Relaxed structures: Cs2GeSe3

In Cs2GeSe3, one Se atom in 18 (site 1 of 3) was replaced by As, Sb or I. All runs used one cell of 36 atoms, in which the atoms and the lattice relaxed.

As substituting for Se (site 1 of 3) in Cs2GeSe3 (C2/m), 1 in 18, spin-polarized, relaxed in HSE06:
36
Lattice="-6.1126 0 8.7315 8.5588 0 8.6125 7.3357 11.2942 -0.0595" pbc="T T T"
Se 2.876 3.773 1.932
Cs 6.333 11.293 3.164
Se 6.595 7.53 3.335
Se 2.01 0.003 5.294
Se 1.964 7.53 5.277
Cs 9.57 7.498 5.384
Cs 2.214 3.748 5.495
Se 5.682 3.773 6.68
Se 5.669 11.29 6.73
Cs 5.237 0.035 7.038
Cs 5.14 7.51 7.038
Ge 7.96 3.765 7.068
Ge 0.604 7.539 7.138
Ge 0.628 0.011 7.152
Cs -2.154 3.746 7.156
Se 8.559 1.979 8.613
Se 8.559 5.549 8.613
As 8.559 9.486 8.613
Se 1.223 1.839 8.672
Se 1.223 5.756 8.672
Se 1.223 9.325 8.672
Ge 1.819 0.011 10.192
Cs 4.6 3.746 10.188
Ge 9.158 3.765 10.157
Ge 1.842 7.539 10.206
Cs 11.978 7.51 10.187
Cs -2.791 0.035 10.306
Se 11.448 11.29 10.495
Se 4.124 7.538 10.567
Cs 0.232 3.748 11.849
Cs 7.548 7.498 11.842
Se 7.782 3.756 12.005
Se 0.436 0.003 12.05
Se 3.223 3.756 13.952
Cs 10.785 11.293 14.061
Se 6.881 7.538 15.39

As substituting for Se (site 1 of 3) in Cs2GeSe3 (C2/m), 1 in 18, spin-polarized, relaxed in PBEsol:
36
Lattice="-5.895 0 8.5108 8.3706 0 8.4763 7.1328 11.0263 -0.0173" pbc="T T T"
Se 2.861 3.682 1.934
Cs 6.18 11.023 3.104
Se 6.373 7.356 3.382
Se 2.053 0.026 5.091
Se 1.998 7.356 5.094
Cs 2.176 3.669 5.411
Cs 9.324 7.335 5.353
Se 5.51 3.682 6.543
Se 5.526 10.989 6.601
Cs 5.153 0.029 6.921
Ge 7.788 3.676 6.927
Cs 5.06 7.318 6.923
Ge 0.696 0.006 6.969
Cs -2.023 3.651 6.991
Ge 0.634 7.361 6.954
Se 1.238 1.864 8.494
Se 8.371 1.873 8.476
Se 8.371 5.478 8.476
Se 1.238 5.563 8.494
Se 1.238 9.165 8.494
As 8.371 9.209 8.476
Ge 1.78 0.006 10.018
Cs 4.499 3.651 9.996
Ge 8.953 3.676 10.025
Cs 11.681 7.318 10.029
Ge 1.842 7.361 10.033
Cs -2.678 0.029 10.066
Se 4.124 7.356 10.395
Se 11.216 10.989 10.351
Cs 0.3 3.669 11.576
Cs 7.417 7.335 11.6
Se 0.422 0.026 11.896
Se 7.571 3.669 11.872
Se 3.275 3.669 13.592
Cs 10.561 11.023 13.848
Se 6.722 7.356 15.068

As substituting for Se (site 1 of 3) in Cs2GeSe3 (C2/m), 1 in 18, spin-polarized, relaxed in r2SCAN:
36
Lattice="-5.9509 0 8.6225 8.482 0 8.6097 7.2164 11.2617 -0.0064" pbc="T T T"
Se 2.86 3.76 1.955
Cs 6.256 11.259 3.143
Se 6.464 7.511 3.4
Se 2.07 0.014 5.216
Se 2.018 7.511 5.209
Cs 2.211 3.744 5.507
Cs 9.445 7.483 5.455
Se 5.622 3.76 6.655
Se 5.623 11.241 6.709
Cs 5.259 0.033 7.02
Ge 7.894 3.753 7.049
Cs 5.165 7.48 7.018
Ge 0.699 0.009 7.079
Cs -2.007 3.733 7.079
Ge 0.657 7.519 7.065
Se 1.266 1.85 8.616
Se 8.482 1.96 8.61
Se 8.482 5.541 8.61
Se 1.266 5.731 8.616
Se 1.266 9.311 8.616
As 8.482 9.459 8.61
Cs -2.728 0.033 10.212
Ge 1.833 0.009 10.153
Cs 4.538 3.733 10.153
Ge 9.07 3.753 10.171
Ge 1.874 7.519 10.167
Cs 11.799 7.48 10.201
Se 4.15 7.516 10.536
Se 11.341 11.241 10.511
Cs 0.32 3.744 11.726
Cs 7.519 7.483 11.764
Se 0.462 0.014 12.016
Se 7.691 3.745 12.014
Se 3.322 3.745 13.828
Cs 10.708 11.259 14.076
Se 6.863 7.516 15.306

Sb substituting for Se (site 1 of 3) in Cs2GeSe3 (C2/m), 1 in 18, spin-polarized, relaxed in HSE06:
36
Lattice="-6.0822 0 8.7633 8.5844 0 8.6924 7.3333 11.3433 -0.0355" pbc="T T T"
Se 2.881 3.786 1.948
Cs -0.982 0.012 3.228
Se 6.633 7.566 3.368
Se 2.028 0.044 5.296
Se 1.951 7.566 5.324
Cs 9.613 7.498 5.36
Cs 2.218 3.765 5.523
Se 5.704 3.786 6.745
Se -1.661 0.053 6.786
Ge 0.634 0.027 7.148
Cs 5.219 0.055 7.118
Ge 7.98 3.769 7.145
Cs 5.123 7.543 7.054
Cs -2.157 3.773 7.204
Ge 0.614 7.576 7.202
Se 1.251 1.808 8.728
Se 8.584 1.982 8.692
Se 8.584 5.543 8.692
Se 1.251 5.792 8.728
Se 1.251 9.361 8.728
Sb 8.584 9.354 8.692
Ge 9.189 3.769 10.24
Ge 1.868 0.027 10.308
Cs -2.717 0.055 10.338
Cs 4.659 3.773 10.251
Cs 12.045 7.543 10.331
Ge 1.888 7.576 10.254
Se 4.175 7.581 10.59
Se 4.163 0.053 10.669
Cs 0.285 3.765 11.932
Cs 7.556 7.498 12.024
Se 7.818 3.764 12.093
Se 0.474 0.044 12.16
Se 3.268 3.764 14.055
Cs 3.484 0.012 14.228
Se 6.912 7.581 15.558

Sb substituting for Se (site 1 of 3) in Cs2GeSe3 (C2/m), 1 in 18, spin-polarized, relaxed in PBEsol:
36
Lattice="-5.8484 0 8.5335 8.4029 0 8.5674 7.1256 11.0721 0.017" pbc="T T T"
Se 2.867 3.698 1.952
Cs -0.923 0.007 3.125
Se 6.419 7.386 3.424
Se 2.081 0.058 5.096
Se 1.984 7.386 5.143
Cs 9.38 7.329 5.329
Cs 2.189 3.682 5.445
Se -1.596 0.022 6.611
Se 5.535 3.698 6.616
Cs 5.05 7.359 6.925
Ge 0.707 0.023 6.965
Cs 5.135 0.049 7.009
Cs -2.012 3.678 7.032
Ge 7.813 3.679 7.014
Ge 0.647 7.396 7.024
Se 1.277 1.835 8.55
Se 8.403 1.877 8.567
Se 8.403 5.473 8.567
Se 1.277 5.596 8.55
Sb 8.403 9.076 8.567
Se 1.277 9.198 8.55
Cs -2.58 0.049 10.091
Ge 1.847 0.023 10.136
Cs 4.566 3.678 10.069
Ge 8.993 3.679 10.121
Ge 1.908 7.396 10.077
Cs 11.755 7.359 10.21
Se 4.196 7.401 10.405
Se 4.151 0.022 10.49
Cs 0.365 3.682 11.656
Cs 7.426 7.329 11.805
Se 0.474 0.058 12.005
Se 7.616 3.673 11.973
Se 3.341 3.673 13.695
Cs 3.477 0.007 13.976
Se 6.761 7.401 15.263

Sb substituting for Se (site 1 of 3) in Cs2GeSe3 (C2/m), 1 in 18, spin-polarized, relaxed in r2SCAN:
36
Lattice="-5.9107 0 8.6481 8.5129 0 8.6965 7.2118 11.3138 0.0242" pbc="T T T"
Se 2.865 3.776 1.972
Cs -0.93 0.008 3.151
Se 6.511 7.547 3.441
Se 2.095 0.054 5.217
Se 2.002 7.547 5.255
Cs 9.503 7.473 5.43
Cs 2.223 3.759 5.54
Se -1.585 0.043 6.704
Se 5.648 3.776 6.725
Cs 5.15 7.518 7.02
Ge 0.709 0.029 7.071
Cs 5.242 0.054 7.108
Cs -1.998 3.763 7.121
Ge 7.919 3.757 7.131
Ge 0.669 7.558 7.133
Se 1.301 1.825 8.672
Se 8.513 1.965 8.697
Se 8.513 5.536 8.697
Se 1.301 5.768 8.672
Se 1.301 9.348 8.672
Sb 8.513 9.334 8.697
Cs -2.64 0.054 10.236
Cs 4.6 3.763 10.223
Ge 1.933 7.558 10.211
Ge 1.894 0.029 10.273
Ge 9.107 3.757 10.262
Cs 11.876 7.518 10.374
Se 4.216 7.563 10.548
Se 4.187 0.043 10.641
Cs 0.38 3.759 11.804
Cs 7.523 7.473 11.963
Se 0.507 0.054 12.128
Se 7.733 3.75 12.111
Se 3.382 3.75 13.93
Cs 3.532 0.008 14.194
Se 6.899 7.563 15.493

I substituting for Se (site 1 of 3) in Cs2GeSe3 (C2/m), 1 in 18, spin-polarized, relaxed in HSE06:
36
Lattice="-6.0638 0 8.8034 8.5852 0 8.7518 7.3245 11.3527 -0.0258" pbc="T T T"
Se 2.891 3.763 1.941
Cs -0.955 0.006 3.215
Se 6.608 7.571 3.377
Se 2.032 0.07 5.292
Cs 9.594 7.511 5.403
Se 1.977 7.571 5.374
Cs 2.24 3.807 5.52
Se -1.666 0.08 6.764
Se 5.694 3.763 6.811
Ge 0.621 0.136 7.118
Cs 5.165 7.557 7.127
Cs 5.148 0.034 7.226
Ge 7.973 3.746 7.203
Cs -2.165 3.804 7.23
Ge 0.63 7.571 7.246
Se 1.261 1.826 8.778
Se 8.585 1.962 8.752
Se 8.585 5.511 8.752
Se 1.261 5.784 8.778
I 8.585 9.159 8.752
Se 1.261 9.352 8.778
Cs -2.627 0.034 10.329
Ge 9.198 3.746 10.301
Cs 4.687 3.804 10.325
Ge 1.891 7.571 10.309
Ge 1.9 0.136 10.437
Cs 12.005 7.557 10.376
Se 4.176 7.584 10.658
Se 4.187 0.08 10.791
Cs 0.282 3.807 12.035
Cs 7.576 7.511 12.101
Se 7.837 3.754 12.162
Se 0.49 0.07 12.263
Se 3.269 3.754 14.145
Cs 3.476 0.006 14.34
Se 6.931 7.584 15.649

I substituting for Se (site 1 of 3) in Cs2GeSe3 (C2/m), 1 in 18, spin-polarized, relaxed in PBEsol:
36
Lattice="-5.8311 0 8.5606 8.4228 0 8.6251 7.127 11.0817 0.0322" pbc="T T T"
Se 2.883 3.677 1.946
Cs -0.885 -0.001 3.114
Se 6.414 7.391 3.442
Se 2.088 0.062 5.107
Se 2.008 7.391 5.183
Cs 2.223 3.719 5.443
Cs 9.39 7.322 5.368
Se -1.616 0.067 6.578
Se 5.54 3.677 6.679
Ge 0.673 0.141 6.935
Cs -2.032 3.709 7.044
Cs 5.095 7.38 6.982
Cs 5.084 0.034 7.105
Ge 7.819 3.657 7.069
Ge 0.668 7.388 7.061
Se 1.296 1.861 8.593
Se 8.423 1.859 8.625
Se 8.423 5.438 8.625
Se 1.296 5.584 8.593
I 8.423 8.92 8.625
Se 1.296 9.183 8.593
Cs -2.493 0.034 10.081
Cs 4.624 3.709 10.142
Ge 1.924 7.388 10.124
Ge 9.026 3.657 10.181
Ge 1.918 0.141 10.25
Cs 11.751 7.38 10.268
Se 4.211 7.404 10.46
Se 4.208 0.067 10.607
Cs 0.369 3.719 11.742
Cs 7.456 7.322 11.882
Se 7.665 3.657 12.045
Se 0.504 0.062 12.079
Se 3.349 3.657 13.766
Cs 3.477 -0.001 14.071
Se 6.804 7.404 15.351

I substituting for Se (site 1 of 3) in Cs2GeSe3 (C2/m), 1 in 18, spin-polarized, relaxed in r2SCAN:
36
Lattice="-5.8873 0 8.6801 8.5229 0 8.7584 7.2051 11.3253 0.0392" pbc="T T T"
Se 2.878 3.753 1.965
Cs -0.889 0.002 3.136
Se 6.495 7.555 3.459
Se 2.105 0.076 5.216
Se 2.028 7.555 5.3
Cs 2.251 3.804 5.539
Cs 9.499 7.477 5.47
Se -1.591 0.082 6.671
Se 5.645 3.753 6.793
Ge 0.69 0.147 7.034
Cs -2.011 3.797 7.138
Cs 5.191 7.537 7.085
Cs 5.17 0.032 7.218
Ge 7.918 3.735 7.192
Ge 0.69 7.553 7.175
Se 1.318 1.838 8.719
Se 1.318 5.76 8.719
Se 1.318 9.34 8.719
Se 8.523 1.944 8.758
Se 8.523 5.504 8.758
I 8.523 9.133 8.758
Cs -2.535 0.032 10.221
Ge 9.127 3.735 10.325
Cs 4.646 3.797 10.3
Ge 1.945 7.553 10.263
Ge 1.946 0.147 10.404
Cs 11.854 7.537 10.432
Se 4.226 7.568 10.607
Se 4.227 0.082 10.767
Cs 0.384 3.804 11.9
Cs 7.547 7.477 12.047
Se 0.531 0.076 12.223
Se 7.768 3.738 12.185
Se 3.39 3.738 14.012
Cs 3.525 0.002 14.303
Se 6.932 7.568 15.589
